Crystal record: Ba3V2O7 (I4/mmm)

The starting structure is that of Ca3Mn2O7 (Cmc21), with Mn replaced by V, and Ca replaced by Ba.

Method
VASP relaxed the atoms and the lattice in PBE+U, with PBE PAW potentials (O, V_pv, Ba_sv_GW), a 520 eV cutoff, Gaussian smearing of 0.05 eV, U = 3.25 eV on V d and 4×4×4 k-points along the computed cell's own vectors. r2SCAN was run once at that geometry, with no U, from the same starting spins. The spins are collinear and spin–orbit coupling is left out, so no moment has an orbital part. An atom's moment is the part within a sphere round it, so the atoms' moments needn't add up to the cell's. In a test, such moments on V to Ni lay typically 0.2 to 0.4 μB from measured ordered moments. In a test, a search of spin orders like the one below ended with antiparallel spins for three in four known antiferromagnets, and with parallel ones for seven in eight ferromagnets.

Computing times, on virtual CPUs of a shared server
Method | k-points | Work | Runs | Total CPU time
PBE+U (VASP) | 4×4×4 | 1 cell of 24 atoms, relaxed | 6 | 12 h
r2SCAN (VASP) | 4×4×4 | 1 cell of 24 atoms, fixed geometry | 1 | 2.1 h
A total includes any relaxation, mostly from another method's geometry, and further runs for band edges, spin states, other properties or references, whose cells and meshes can differ.

A machine-learned potential finds that the relaxed structure, once disturbed, distorts and gains about 10 meV per atom or more. The PBE+U formation energy is against the pure elements, each relaxed by the same method but with no U on V. It includes the fitted corrections of Wang et al. (2021) that the Materials Project uses: −0.687 eV for each O and −1.700 eV for each V. In a test on known compounds, such values lay typically 0.05 eV per atom from measured enthalpies, and over 0.18 in one case of ten. It doesn't show whether the crystal is stable against other compounds.

Structure
The crystal is tetragonal (I4/mmm). Its 24-atom cell in fractional coordinates:
a, b, c = 10.853, 10.853, 5.759 Å; α, β, γ = 90°, 90°, 30.77°
O 0.25 0.75 0.2517
O 0.75 0.25 0.7517
O 0.094 0.094 0.5017
O 0.094 0.094 0.0017
O 0.906 0.906 0.0017
O 0.906 0.906 0.5017
O 0.594 0.594 0.5017
O 0.594 0.594 0.0017
O 0.406 0.406 0.0017
O 0.406 0.406 0.5017
O 0.4346 0.9346 0.2517
O 0.9346 0.4346 0.7517
O 0.5654 0.0654 0.7517
O 0.0654 0.5654 0.2517
V 0.1551 0.6551 0.2517
V 0.6551 0.1551 0.7517
V 0.8449 0.3449 0.7517
V 0.3449 0.8449 0.2517
Ba 0.75 0.25 0.2517
Ba 0.25 0.75 0.7517
Ba 0.5704 0.0704 0.2517
Ba 0.0704 0.5704 0.7517
Ba 0.4296 0.9296 0.7517
Ba 0.9296 0.4296 0.2517

Spin moments in μB, in the same order of atoms:
PBE+U: 0.00 0.00 0.00 0.00 0.00 0.00 0.00 0.00 0.00 0.00 0.04 −0.04 0.04 −0.04 0.99 −0.99 0.99 −0.99 0.00 0.00 0.00 0.00 0.00 0.00
r2SCAN: 0.00 0.00 0.00 0.00 0.00 0.00 0.00 0.00 0.00 0.00 0.05 −0.05 0.05 −0.05 0.94 −0.94 0.94 −0.94 0.00 0.00 0.00 0.00 0.00 0.00

Results
Net spin moment of the 24-atom cell: PBE+U gives 0.00 μB, r2SCAN gives 0.00 μB
Formation energy: PBE+U gives −2.928 eV/atom
Volume: PBE+U gives 14.46 Å³ per atom

In PBE+U the state given has antiparallel spins that cancel, and a gap at the computed k-points. Its spins started with sizes of 3 μB on V. The crystal was first relaxed from a start with parallel spins, and two other patterns of signs were then tried at that geometry. The lower lay 39 meV per atom of V below the first state, so it was relaxed in its turn and is the one given. The first had parallel spins, with a net moment of 4.00 μB for this cell. An order that wasn't tried may lie lower. The relaxation kept the symmetry of the atoms and their starting spins. Any distortions of under 0.02 Å were then averaged out. The crystal started in the space group Cmc21 and ended in I4/mmm. That change may belong to this one state at 0 K, and need not be seen in a sample.